Tetragonal Cu2SnGaP4 from first principles

Cu2SnGaP4 was modelled from Cu2SnSiP4 (I-4) by replacing Si by Ga.

r2SCAN: meta-GGA DFT, gave the structure
PBEsol: plane-wave DFT, relaxed for itself

Computing times, on virtual CPUs of a shared AMD EPYC server
Method | k-points | One run
r2SCAN | 9×9×9 | 2.1 min on 1 CPU
PBEsol | 9×9×9 | 1.7 min on 1 CPU
r2SCAN+D3(BJ) | 9×9×9 | 95 s on 1 CPU
HSE06 | 7×7×7 | 1.9 min on 8 CPUs
PBEsol+DMFT (w2dynamics) | 8×8×8 | not given
One run is the wall time to compute the 8-atom cell from scratch, at fixed geometry with those k-points, plus any analysis of its bands, orbitals and charges, which differs between methods. DMFT's k-points and times are for primitive cells, which can have fewer atoms, and one run covers its bands and all the iterations of its loop.

The formation energy's elemental references include orthorhombic P. The resistivity is only the part that phonons cause in a perfect, ordered crystal, by the Boltzmann equation with harmonic phonons and no thermal expansion. In tests, half of 74 compounds measured 1.1 to 2 times r2SCAN's value, or 1.2 to 2.1 times PBEsol's, in part from their defects. A quarter measured more, carbides often several times as much, and a few about a third less than was computed. The mean over directions is the inverse of the mean conductivity, and is near a polycrystal's value.

The crystal is tetragonal (I-4). Its primitive cell in extended XYZ format, in Å:
8
Lattice="-2.716 2.716 5.3697 2.716 -2.716 5.3697 2.716 2.716 -5.3697" pbc="T T T"
Ga 0 2.716 2.685
P 1.19 4.153 -1.423
P 1.437 1.526 6.793
P 1.526 -1.437 3.947
P 1.279 1.19 1.423
Cu 0 0 0
Cu 2.716 0 2.685
Sn 0 0 5.37

Property | Method and value
Formation energy (eV/atom) | r2SCAN gives −0.074, PBEsol gives −0.032
Volume per atom (Å³) | r2SCAN gives 19.80, PBEsol gives 19.51
Resistivity from phonons at 300 K (mean over directions), in μΩ cm | r2SCAN gives 30.5, PBEsol gives 31.2
Bulk modulus (GPa) | PBEsol gives 87

It has no band gap in r2SCAN. It has none in HSE06 either. The machine-learned potential MACE-MPA-0 disagrees on the bulk modulus, giving 65 GPa. Dynamical mean-field theory (PBEsol+DMFT in w2dynamics; U = 9.4 eV and J = 0.98 eV on Cu d; a static U of 2 eV on P p) describes the paramagnet at 600 K. Such results depend on U and J, and some true Mott insulators stay metals. The paramagnet is a Fermi liquid. It has a mass enhancement of 1.0 and no large unscreened d moment.

At 0 K, r2SCAN finds no imaginary vibration in a supercell of 64 atoms.